Relaxed structures: NaAg4Br5

Biaxial strain was applied to NaAg4Br5 in the (001) plane. Positive strain is tensile. The atoms and the rest of the lattice relaxed, so that the only stress is the imposed one.

NaAg4Br5 (I4/mmm), relaxed in HSE06 (our DFT code):
{"group": "I4/mmm", "cell": {"a": 4.143, "c": 29.246}, "sites": [["Ag", "4e", 0, 0, 0.201], ["Ag", "4e", 0, 0, 0.3996], ["Br", "2b", 0, 0, 0.5], ["Br", "4e", 0, 0, 0.102], ["Br", "4e", 0, 0, 0.2999], ["Na", "2a", 0, 0, 0]]}

NaAg4Br5 (I4/mmm), relaxed in vdW-DF-C09 (SIESTA):
{"group": "I4/mmm", "cell": {"a": 4.024, "c": 28.673}, "sites": [["Ag", "4e", 0, 0, 0.2062], ["Ag", "4e", 0, 0, 0.4022], ["Br", "2b", 0, 0, 0.5], ["Br", "4e", 0, 0, 0.1043], ["Br", "4e", 0, 0, 0.3031], ["Na", "2a", 0, 0, 0]]}

NaAg4Br5 (I4/mmm), -1.6% biaxial strain in the (001) plane, relaxed in HSE06 (our DFT code):
{"group": "I4/mmm", "cell": {"a": 4.077, "c": 29.758}, "sites": [["Ag", "4e", 0, 0, 0.201], ["Ag", "4e", 0, 0, 0.4], ["Br", "2b", 0, 0, 0.5], ["Br", "4e", 0, 0, 0.1016], ["Br", "4e", 0, 0, 0.3], ["Na", "2a", 0, 0, 0]]}

NaAg4Br5 (I4/mmm), -1.6% biaxial strain in the (001) plane, relaxed in PBEsol (our DFT code):
{"group": "I4/mmm", "cell": {"a": 3.976, "c": 28.955}, "sites": [["Ag", "4e", 0, 0, 0.2019], ["Ag", "4e", 0, 0, 0.4004], ["Br", "2b", 0, 0, 0.5], ["Br", "4e", 0, 0, 0.1029], ["Br", "4e", 0, 0, 0.3002], ["Na", "2a", 0, 0, 0]]}

NaAg4Br5 (I4/mmm), -1.6% biaxial strain in the (001) plane, relaxed in r2SCAN (our DFT code):
{"group": "I4/mmm", "cell": {"a": 4.044, "c": 29.494}, "sites": [["Ag", "4e", 0, 0, 0.2011], ["Ag", "4e", 0, 0, 0.3999], ["Br", "2b", 0, 0, 0.5], ["Br", "4e", 0, 0, 0.1015], ["Br", "4e", 0, 0, 0.3], ["Na", "2a", 0, 0, 0]]}

NaAg4Br5 (I4/mmm), -1.6% biaxial strain in the (001) plane, relaxed in vdW-DF-C09 (SIESTA):
{"group": "I4/mmm", "cell": {"a": 3.96, "c": 29.038}, "sites": [["Ag", "4e", 0, 0, 0.2082], ["Ag", "4e", 0, 0, 0.4032], ["Br", "2b", 0, 0, 0.5], ["Br", "4e", 0, 0, 0.1044], ["Br", "4e", 0, 0, 0.3043], ["Na", "2a", 0, 0, 0]]}

NaAg4Br5 (I4/mmm), -0.8% biaxial strain in the (001) plane, relaxed in HSE06 (our DFT code):
{"group": "I4/mmm", "cell": {"a": 4.11, "c": 29.495}, "sites": [["Ag", "4e", 0, 0, 0.201], ["Ag", "4e", 0, 0, 0.3998], ["Br", "2b", 0, 0, 0.5], ["Br", "4e", 0, 0, 0.1018], ["Br", "4e", 0, 0, 0.2999], ["Na", "2a", 0, 0, 0]]}

NaAg4Br5 (I4/mmm), -0.8% biaxial strain in the (001) plane, relaxed in PBEsol (our DFT code):
{"group": "I4/mmm", "cell": {"a": 4.009, "c": 28.733}, "sites": [["Ag", "4e", 0, 0, 0.2018], ["Ag", "4e", 0, 0, 0.4002], ["Br", "2b", 0, 0, 0.5], ["Br", "4e", 0, 0, 0.103], ["Br", "4e", 0, 0, 0.3002], ["Na", "2a", 0, 0, 0]]}

NaAg4Br5 (I4/mmm), -0.8% biaxial strain in the (001) plane, relaxed in r2SCAN (our DFT code):
{"group": "I4/mmm", "cell": {"a": 4.077, "c": 29.261}, "sites": [["Ag", "4e", 0, 0, 0.2011], ["Ag", "4e", 0, 0, 0.3997], ["Br", "2b", 0, 0, 0.5], ["Br", "4e", 0, 0, 0.1017], ["Br", "4e", 0, 0, 0.3], ["Na", "2a", 0, 0, 0]]}

NaAg4Br5 (I4/mmm), -0.8% biaxial strain in the (001) plane, relaxed in vdW-DF-C09 (SIESTA):
{"group": "I4/mmm", "cell": {"a": 3.992, "c": 28.85}, "sites": [["Ag", "4e", 0, 0, 0.2069], ["Ag", "4e", 0, 0, 0.4026], ["Br", "2b", 0, 0, 0.5], ["Br", "4e", 0, 0, 0.1044], ["Br", "4e", 0, 0, 0.3036], ["Na", "2a", 0, 0, 0]]}

NaAg4Br5 (I4/mmm), +0.8% biaxial strain in the (001) plane, relaxed in HSE06 (our DFT code):
{"group": "I4/mmm", "cell": {"a": 4.176, "c": 29.02}, "sites": [["Ag", "4e", 0, 0, 0.2011], ["Ag", "4e", 0, 0, 0.3994], ["Br", "2b", 0, 0, 0.5], ["Br", "4e", 0, 0, 0.1022], ["Br", "4e", 0, 0, 0.2998], ["Na", "2a", 0, 0, 0]]}

NaAg4Br5 (I4/mmm), +0.8% biaxial strain in the (001) plane, relaxed in PBEsol (our DFT code):
{"group": "I4/mmm", "cell": {"a": 4.073, "c": 28.32}, "sites": [["Ag", "4e", 0, 0, 0.2018], ["Ag", "4e", 0, 0, 0.3998], ["Br", "2b", 0, 0, 0.5], ["Br", "4e", 0, 0, 0.1033], ["Br", "4e", 0, 0, 0.3001], ["Na", "2a", 0, 0, 0]]}

NaAg4Br5 (I4/mmm), +0.8% biaxial strain in the (001) plane, relaxed in r2SCAN (our DFT code):
{"group": "I4/mmm", "cell": {"a": 4.143, "c": 28.828}, "sites": [["Ag", "4e", 0, 0, 0.2011], ["Ag", "4e", 0, 0, 0.3994], ["Br", "2b", 0, 0, 0.5], ["Br", "4e", 0, 0, 0.1021], ["Br", "4e", 0, 0, 0.2999], ["Na", "2a", 0, 0, 0]]}

NaAg4Br5 (I4/mmm), +0.8% biaxial strain in the (001) plane, relaxed in vdW-DF-C09 (SIESTA):
{"group": "I4/mmm", "cell": {"a": 4.056, "c": 28.502}, "sites": [["Ag", "4e", 0, 0, 0.2053], ["Ag", "4e", 0, 0, 0.4018], ["Br", "2b", 0, 0, 0.5], ["Br", "4e", 0, 0, 0.1043], ["Br", "4e", 0, 0, 0.3026], ["Na", "2a", 0, 0, 0]]}

NaAg4Br5 (I4/mmm), +1.6% biaxial strain in the (001) plane, relaxed in HSE06 (our DFT code):
{"group": "I4/mmm", "cell": {"a": 4.209, "c": 28.797}, "sites": [["Ag", "4e", 0, 0, 0.2011], ["Ag", "4e", 0, 0, 0.3993], ["Br", "2b", 0, 0, 0.5], ["Br", "4e", 0, 0, 0.1023], ["Br", "4e", 0, 0, 0.2998], ["Na", "2a", 0, 0, 0]]}

NaAg4Br5 (I4/mmm), +1.6% biaxial strain in the (001) plane, relaxed in PBEsol (our DFT code):
{"group": "I4/mmm", "cell": {"a": 4.106, "c": 28.128}, "sites": [["Ag", "4e", 0, 0, 0.2019], ["Ag", "4e", 0, 0, 0.3997], ["Br", "2b", 0, 0, 0.5], ["Br", "4e", 0, 0, 0.1035], ["Br", "4e", 0, 0, 0.3001], ["Na", "2a", 0, 0, 0]]}

NaAg4Br5 (I4/mmm), +1.6% biaxial strain in the (001) plane, relaxed in r2SCAN (our DFT code):
{"group": "I4/mmm", "cell": {"a": 4.175, "c": 28.628}, "sites": [["Ag", "4e", 0, 0, 0.2012], ["Ag", "4e", 0, 0, 0.3993], ["Br", "2b", 0, 0, 0.5], ["Br", "4e", 0, 0, 0.1022], ["Br", "4e", 0, 0, 0.2999], ["Na", "2a", 0, 0, 0]]}

NaAg4Br5 (I4/mmm), +1.6% biaxial strain in the (001) plane, relaxed in vdW-DF-C09 (SIESTA):
{"group": "I4/mmm", "cell": {"a": 4.088, "c": 28.361}, "sites": [["Ag", "4e", 0, 0, 0.2048], ["Ag", "4e", 0, 0, 0.4015], ["Br", "2b", 0, 0, 0.5], ["Br", "4e", 0, 0, 0.1042], ["Br", "4e", 0, 0, 0.3023], ["Na", "2a", 0, 0, 0]]}

NaAg4Br5 (I4/mmm), +1.6% biaxial strain in the (001) plane, other dimensions held, relaxed in HSE06 (our DFT code):
{"group": "I4/mmm", "cell": {"a": 4.209, "c": 29.248}, "sites": [["Ag", "4e", 0, 0, 0.2012], ["Ag", "4e", 0, 0, 0.3991], ["Br", "2b", 0, 0, 0.5], ["Br", "4e", 0, 0, 0.1025], ["Br", "4e", 0, 0, 0.2997], ["Na", "2a", 0, 0, 0]]}

NaAg4Br5 (I4/mmm), +1.6% biaxial strain in the (001) plane, other dimensions held, relaxed in PBEsol (our DFT code):
{"group": "I4/mmm", "cell": {"a": 4.106, "c": 28.523}, "sites": [["Ag", "4e", 0, 0, 0.2019], ["Ag", "4e", 0, 0, 0.3994], ["Br", "2b", 0, 0, 0.5], ["Br", "4e", 0, 0, 0.1037], ["Br", "4e", 0, 0, 0.2999], ["Na", "2a", 0, 0, 0]]}

NaAg4Br5 (I4/mmm), +1.6% biaxial strain in the (001) plane, other dimensions held, relaxed in r2SCAN (our DFT code):
{"group": "I4/mmm", "cell": {"a": 4.175, "c": 29.04}, "sites": [["Ag", "4e", 0, 0, 0.2012], ["Ag", "4e", 0, 0, 0.3991], ["Br", "2b", 0, 0, 0.5], ["Br", "4e", 0, 0, 0.1024], ["Br", "4e", 0, 0, 0.2998], ["Na", "2a", 0, 0, 0]]}

NaAg4Br5 (I4/mmm), +1.6% biaxial strain in the (001) plane, other dimensions held, relaxed in vdW-DF-C09 (SIESTA):
{"group": "I4/mmm", "cell": {"a": 4.088, "c": 28.674}, "sites": [["Ag", "4e", 0, 0, 0.2051], ["Ag", "4e", 0, 0, 0.4015], ["Br", "2b", 0, 0, 0.5], ["Br", "4e", 0, 0, 0.1044], ["Br", "4e", 0, 0, 0.3023], ["Na", "2a", 0, 0, 0]]}
